Relaxed structures: Ir4Cd3Si

In Ir4Cd3Si, a fraction x of the Cd atoms was replaced by Mg. Every composition used one cell of 16 atoms with 6 of these sites, and the atoms and the lattice relaxed.

Ir4Cd3Si (Fmmm), relaxed in r2SCAN:
{"group": "Fmmm", "cell": {"a": 6.184, "b": 6.187, "c": 13.016}, "sites": [["Cd", "4a", 0, 0, 0], ["Cd", "8i", 0, 0, 0.2487], ["Ir", "16j", 0.25, 0.25, 0.1125], ["Si", "4b", 0, 0, 0.5]]}

Ir4Cd3Si (Fmmm), relaxed in PBEsol:
{"group": "Fmmm", "cell": {"a": 6.148, "b": 6.151, "c": 12.974}, "sites": [["Cd", "4a", 0, 0, 0], ["Cd", "8i", 0, 0, 0.2488], ["Ir", "16j", 0.25, 0.25, 0.1129], ["Si", "4b", 0, 0, 0.5]]}

Ir4Cd3Si (started in Fmmm), relaxed in HSE06:
{"group": "I4/mmm", "cell": {"a": 4.369, "c": 12.98}, "sites": [["Cd", "2a", 0, 0, 0], ["Cd", "4e", 0, 0, 0.2486], ["Ir", "8g", 0, 0.5, 0.1122], ["Si", "2b", 0, 0, 0.5]]}

Ir4Cd3Si (Fmmm), relaxed in HSE12s:
{"group": "Fmmm", "cell": {"a": 6.166, "b": 6.168, "c": 12.958}, "sites": [["Cd", "4a", 0, 0, 0], ["Cd", "8i", 0, 0, 0.2487], ["Ir", "16j", 0.25, 0.25, 0.112], ["Si", "4b", 0, 0, 0.5]]}

Ir4MgCd2Si (Amm2), relaxed in PBEsol:
{"group": "Amm2", "cell": {"a": 6.082, "b": 6.096, "c": 12.846}, "sites": [["Cd", "2a", 0, 0, 0.2498], ["Cd", "2a", 0, 0, 0.7502], ["Cd", "2b", 0.5, 0, 0.4995], ["Cd", "2b", 0.5, 0, 0.7474], ["Ir", "8f", 0.2471, 0.2452, 0.1126], ["Ir", "8f", 0.2477, 0.2457, 0.8872], ["Mg", "2a", 0, 0, 0.9996], ["Mg", "2b", 0.5, 0, 0.2535], ["Si", "2a", 0, 0, 0.4977], ["Si", "2b", 0.5, 0, 0.0031]]}

Ir4MgCd2Si (Amm2), relaxed in HSE06:
{"group": "Amm2", "cell": {"a": 6.096, "b": 6.117, "c": 12.857}, "sites": [["Cd", "2a", 0, 0, 0.2499], ["Cd", "2a", 0, 0, 0.7499], ["Cd", "2b", 0.5, 0, 0.5], ["Cd", "2b", 0.5, 0, 0.7471], ["Ir", "8f", 0.2472, 0.2435, 0.1119], ["Ir", "8f", 0.2475, 0.2455, 0.888], ["Mg", "2a", 0, 0, 0.9995], ["Mg", "2b", 0.5, 0, 0.2538], ["Si", "2a", 0, 0, 0.4974], ["Si", "2b", 0.5, 0, 0.003]]}

Ir4MgCd2Si (Amm2), relaxed in HSE12s:
{"group": "Amm2", "cell": {"a": 6.083, "b": 6.105, "c": 12.83}, "sites": [["Cd", "2a", 0, 0, 0.2502], ["Cd", "2a", 0, 0, 0.7497], ["Cd", "2b", 0.5, 0, 0.5001], ["Cd", "2b", 0.5, 0, 0.7471], ["Ir", "8f", 0.2471, 0.2429, 0.1116], ["Ir", "8f", 0.2474, 0.2453, 0.8882], ["Mg", "2a", 0, 0, 0.9994], ["Mg", "2b", 0.5, 0, 0.2538], ["Si", "2a", 0, 0, 0.4974], ["Si", "2b", 0.5, 0, 0.0029]]}

Ir4Mg2CdSi (Fmm2), relaxed in r2SCAN:
{"group": "Fmm2", "cell": {"a": 6.033, "b": 6.04, "c": 12.757}, "sites": [["Cd", "4a", 0, 0, 0.2483], ["Ir", "8b", 0.25, 0.25, 0.1123], ["Ir", "8b", 0.25, 0.25, 0.3871], ["Mg", "4a", 0, 0, 0.7528], ["Mg", "4a", 0, 0, 0.9992], ["Si", "4a", 0, 0, 0.5009]]}

Ir4Mg2CdSi (Fmm2), relaxed in PBEsol:
{"group": "Fmm2", "cell": {"a": 6.012, "b": 6.019, "c": 12.73}, "sites": [["Cd", "4a", 0, 0, 0.2484], ["Ir", "8b", 0.25, 0.25, 0.1127], ["Ir", "8b", 0.25, 0.25, 0.3868], ["Mg", "4a", 0, 0, 0.7526], ["Mg", "4a", 0, 0, 0.9992], ["Si", "4a", 0, 0, 0.5008]]}

Ir4Mg2CdSi (Fmm2), relaxed in HSE06:
{"group": "Fmm2", "cell": {"a": 6.019, "b": 6.029, "c": 12.725}, "sites": [["Cd", "4a", 0, 0, 0.2483], ["Ir", "8b", 0.25, 0.25, 0.112], ["Ir", "8b", 0.25, 0.25, 0.3874], ["Mg", "4a", 0, 0, 0.7526], ["Mg", "4a", 0, 0, 0.9994], ["Si", "4a", 0, 0, 0.5006]]}

Ir4Mg2CdSi (Fmm2), relaxed in HSE12s:
{"group": "Fmm2", "cell": {"a": 6.005, "b": 6.014, "c": 12.699}, "sites": [["Cd", "4a", 0, 0, 0.2484], ["Ir", "8b", 0.25, 0.25, 0.1118], ["Ir", "8b", 0.25, 0.25, 0.3877], ["Mg", "4a", 0, 0, 0.7525], ["Mg", "4a", 0, 0, 0.9995], ["Si", "4a", 0, 0, 0.5005]]}

Ir8Mg5CdSi2 (Amm2), relaxed in PBEsol:
{"group": "Amm2", "cell": {"a": 6.028, "b": 6.034, "c": 12.468}, "sites": [["Cd", "2a", 0, 0, 0.7522], ["Ir", "8f", 0.25, 0.2489, 0.1155], ["Ir", "8f", 0.2532, 0.2486, 0.3847], ["Mg", "2a", 0, 0, 0.2483], ["Mg", "2a", 0, 0, 0.9992], ["Mg", "2b", 0.5, 0, 0.2517], ["Mg", "2b", 0.5, 0, 0.5017], ["Mg", "2b", 0.5, 0, 0.7472], ["Si", "2a", 0, 0, 0.4966], ["Si", "2b", 0.5, 0, 0.0023]]}

Ir8Mg5CdSi2 (Amm2), relaxed in HSE06:
{"group": "Amm2", "cell": {"a": 6.028, "b": 6.037, "c": 12.462}, "sites": [["Cd", "2a", 0, 0, 0.7518], ["Ir", "8f", 0.2511, 0.2481, 0.1152], ["Ir", "8f", 0.2531, 0.2481, 0.3851], ["Mg", "2a", 0, 0, 0.2481], ["Mg", "2a", 0, 0, 0.9992], ["Mg", "2b", 0.5, 0, 0.2521], ["Mg", "2b", 0.5, 0, 0.5015], ["Mg", "2b", 0.5, 0, 0.7474], ["Si", "2a", 0, 0, 0.4968], ["Si", "2b", 0.5, 0, 0.0022]]}

Ir8Mg5CdSi2 (Amm2), relaxed in HSE12s:
{"group": "Amm2", "cell": {"a": 6.013, "b": 6.02, "c": 12.431}, "sites": [["Cd", "2a", 0, 0, 0.7517], ["Ir", "8f", 0.2513, 0.2479, 0.1151], ["Ir", "8f", 0.2532, 0.2479, 0.3852], ["Mg", "2a", 0, 0, 0.2482], ["Mg", "2a", 0, 0, 0.9991], ["Mg", "2b", 0.5, 0, 0.252], ["Mg", "2b", 0.5, 0, 0.5015], ["Mg", "2b", 0.5, 0, 0.7475], ["Si", "2a", 0, 0, 0.4968], ["Si", "2b", 0.5, 0, 0.0022]]}

Ir4Mg3Si (Fmmm), relaxed in r2SCAN:
{"group": "Fmmm", "cell": {"a": 6.038, "b": 6.04, "c": 12.284}, "sites": [["Ir", "16j", 0.25, 0.25, 0.1176], ["Mg", "4a", 0, 0, 0], ["Mg", "8i", 0, 0, 0.248], ["Si", "4b", 0, 0, 0.5]]}

Ir4Mg3Si (Fmmm), relaxed in PBEsol:
{"group": "Fmmm", "cell": {"a": 6.025, "b": 6.028, "c": 12.272}, "sites": [["Ir", "16j", 0.25, 0.25, 0.1176], ["Mg", "4a", 0, 0, 0], ["Mg", "8i", 0, 0, 0.2481], ["Si", "4b", 0, 0, 0.5]]}

Ir4Mg3Si (Fmmm), relaxed in HSE06:
{"group": "Fmmm", "cell": {"a": 6.02, "b": 6.025, "c": 12.255}, "sites": [["Ir", "16j", 0.25, 0.25, 0.1175], ["Mg", "4a", 0, 0, 0], ["Mg", "8i", 0, 0, 0.248], ["Si", "4b", 0, 0, 0.5]]}

Ir4Mg3Si (Fmmm), relaxed in HSE12s:
{"group": "Fmmm", "cell": {"a": 6.003, "b": 6.007, "c": 12.22}, "sites": [["Ir", "16j", 0.25, 0.25, 0.1175], ["Mg", "4a", 0, 0, 0], ["Mg", "8i", 0, 0, 0.2481], ["Si", "4b", 0, 0, 0.5]]}
